Relaxed structures: TaSnS3Se

One point defect at a time was put into TaSnS3Se: S vacancy (site 1 of 3); S vacancy (site 2 of 3); Se vacancy. The perfect cell has 24 atoms. Its lattice was held, and the atoms relaxed.

A neutral S vacancy (site 1 of 3) in TaSnS3Se (P3m1), 24-atom cell, relaxed in r2SCAN+D3(BJ):
{"group": "P3m1", "cell": {"a": 7.097, "c": 12.0}, "sites": [["S", "1a", 0, 0, 0.3766], ["S", "1c", "2/3", "1/3", 0.6271], ["S", "3d", 0.0017, 0.5009, 0.867], ["S", "3d", 0.005, 0.5025, 0.3793], ["S", "3d", 0.1646, 0.3292, 0.6293], ["Se", "1c", "2/3", "1/3", 0.1576], ["Se", "3d", 0.1622, 0.3243, 0.1124], ["Sn", "1b", "1/3", "2/3", 0.5081], ["Sn", "3d", 0.333, 0.1665, 0.5024], ["Ta", "1b", "1/3", "2/3", 0.992], ["Ta", "3d", 0.403, 0.2015, 0.9989]]}

A neutral S vacancy (site 1 of 3) in TaSnS3Se (P3m1), 24-atom cell, relaxed in rVV10:
{"group": "P3m1", "cell": {"a": 7.224, "c": 11.928}, "sites": [["S", "1a", 0, 0, 0.3724], ["S", "1c", "2/3", "1/3", 0.6298], ["S", "3d", 0.0014, 0.5007, 0.8646], ["S", "3d", 0.0066, 0.5033, 0.3761], ["S", "3d", 0.1635, 0.327, 0.6333], ["Se", "1c", "2/3", "1/3", 0.1607], ["Se", "3d", 0.1616, 0.3232, 0.1138], ["Sn", "1b", "1/3", "2/3", 0.5104], ["Sn", "3d", 0.333, 0.1665, 0.502], ["Ta", "1b", "1/3", "2/3", 0.9919], ["Ta", "3d", 0.4026, 0.2013, 0.9981]]}

A neutral S vacancy (site 2 of 3) in TaSnS3Se (P3m1), 24-atom cell, relaxed in r2SCAN+D3(BJ):
23
Lattice="3.5487 -6.1465 0 -7.0974 0 0 0 0 -11.9997" pbc="T T T"
Ta -5.263 -3.114 -11.836
Ta -1.717 -3.116 -11.848
Ta -7.037 -0.038 -11.848
Ta -3.483 -0.044 -11.8
S -3.489 -4.138 -10.43
S 0.057 -4.128 -10.4
S -5.273 -1.068 -10.4
S -1.697 -1.075 -10.42
S 1.873 -5.283 -7.531
S -1.89 -5.061 -7.468
S -3.366 -2.063 -7.531
Sn 1.259 -2.782 -7.014
Sn -0.085 -6.104 -6.092
Sn -3.638 -5.912 -5.707
Sn -2.027 -3.123 -5.707
S 0.072 -3.955 -4.76
S -5.416 -1.167 -4.76
S -1.896 -0.96 -4.452
S -3.695 -4.019 -4.239
Se -1.698 -5.172 -1.453
Se 0.062 -2.091 -1.466
Se 1.82 -5.165 -1.446
Se -3.494 -2.076 -1.446

A neutral S vacancy (site 2 of 3) in TaSnS3Se (P3m1), 24-atom cell, relaxed in rVV10:
23
Lattice="3.6122 -6.2566 0 -7.2245 0 0 0 0 -11.9276" pbc="T T T"
Ta -5.367 -3.164 -11.763
Ta -1.757 -3.166 -11.78
Ta -7.173 -0.032 -11.78
Ta -3.553 -0.04 -11.718
S -3.56 -4.208 -10.352
S 0.048 -4.194 -10.313
S -5.379 -1.082 -10.313
S -1.732 -1.092 -10.343
S 1.932 -5.414 -7.519
S -3.381 -2.104 -7.519
S -1.921 -5.154 -7.45
Sn 1.31 -2.848 -7.09
Sn -0.087 -6.212 -6.054
Sn -3.701 -6.025 -5.628
Sn -2.057 -3.177 -5.628
S 0.097 -4.012 -4.711
S -5.513 -1.216 -4.711
S -1.939 -0.972 -4.35
S -3.774 -4.084 -4.152
Se -1.734 -5.261 -1.481
Se 1.839 -5.251 -1.47
Se -3.569 -2.104 -1.47
Se 0.054 -2.123 -1.497

A neutral Se vacancy in TaSnS3Se (P3m1), 24-atom cell, relaxed in r2SCAN+D3(BJ):
{"group": "P3m1", "cell": {"a": 7.097, "c": 12.0}, "sites": [["S", "1b", "1/3", "2/3", 0.6295], ["S", "1c", "2/3", "1/3", 0.3788], ["S", "1c", "2/3", "1/3", 0.8414], ["S", "3d", 0.1687, 0.3374, 0.3769], ["S", "3d", 0.1725, 0.345, 0.8887], ["S", "3d", 0.3287, 0.1643, 0.6267], ["Se", "3d", 0.3299, 0.1649, 0.1307], ["Sn", "1a", 0, 0, 0.4985], ["Sn", "3d", 0.0004, 0.5002, 0.504], ["Ta", "1a", 0, 0, 0.9872], ["Ta", "3d", 0.5334, 0.0668, 0.985]]}

A neutral Se vacancy in TaSnS3Se (P3m1), 24-atom cell, relaxed in rVV10:
{"group": "P3m1", "cell": {"a": 7.224, "c": 11.928}, "sites": [["S", "1a", 0, 0, 0.633], ["S", "1b", "1/3", "2/3", 0.3753], ["S", "1b", "1/3", "2/3", 0.8392], ["S", "3d", 0.3201, 0.1601, 0.8889], ["S", "3d", 0.3276, 0.1638, 0.3724], ["S", "3d", 0.5032, 0.0064, 0.6292], ["Se", "3d", 0.5015, 0.0029, 0.1339], ["Sn", "1c", "2/3", "1/3", 0.4959], ["Sn", "3d", 0.1665, 0.3329, 0.5039], ["Ta", "1c", "2/3", "1/3", 0.9872], ["Ta", "3d", 0.1996, 0.3991, 0.9852]]}
